Computed properties of La4GaSnGe4 (P4/m)

This crystal was built from La2SnGe2 (P4/mbm) by replacing 50% of the Sn by Pb in an ordered pattern, then replacing Pb by Ga.

r2SCAN: meta-GGA DFT (VASP), gave the structure
PBEsol: plane-wave DFT (VASP), relaxed for itself
PET-OMat-S: machine-learned potential, relaxed for itself
optPBE-vdW: plane-wave DFT (VASP), relaxed for itself

Computing times, on virtual CPUs of a shared Intel Xeon server
Method | k-points | One run
r2SCAN (VASP) | 4×4×7 | 2.5 min on 8 CPUs
PBEsol (VASP) | 4×4×7 | 3.3 min on 4 CPUs
optPBE-vdW (VASP) | 4×4×7 | 2.8 min on 6 CPUs
SCAN (VASP) | 4×4×7 | 16 min on 2 CPUs
PET-OMat-S | n/a | under 1 s on 1 CPU
One run is the wall time to compute the 10-atom cell from scratch, at fixed geometry with those k-points, plus any analysis of its bands, orbitals and charges, which differs between methods.

In a related crystal, the density of states at E_F still moved on a denser k-mesh. optPBE-vdW is a nonlocal van der Waals functional whose exchange was fitted to molecular dimers. The density of states is a broadened average over interpolated bands, and can be 20% or more from the value at the Fermi level itself.

The crystal is tetragonal, P4/m (No. 83), with a = 7.623 Å, c = 4.464 Å. Its sites are Ge 4k (0.113, 0.379, 1/2); Ga 1b (0, 0, 1/2); Sn 1d (1/2, 1/2, 1/2); La 4j (0.317, 0.181, 0).

At 0 K, PET-OMat-S finds it unstable, with imaginary vibration in a supercell of 80 atoms (down to 28i cm⁻¹).

Method | Formation energy (eV/atom) | Volume per atom (Å³) | Bulk modulus (GPa) | Density of states at E_F (states/eV per atom)
r2SCAN | −0.850 | 25.94 | n/a | 0.44
PBEsol | −0.808 | 24.92 | n/a | 0.46
PET-OMat-S | −0.785 | 26.04 | 57 | n/a
optPBE-vdW | −0.784 | 26.46 | n/a | 0.48

It has no band gap in r2SCAN. r2SCAN in the program GPAW has no result, as it didn't converge within the allowed steps. PBEsol in the program GPAW has no result, as it didn't converge within the allowed steps.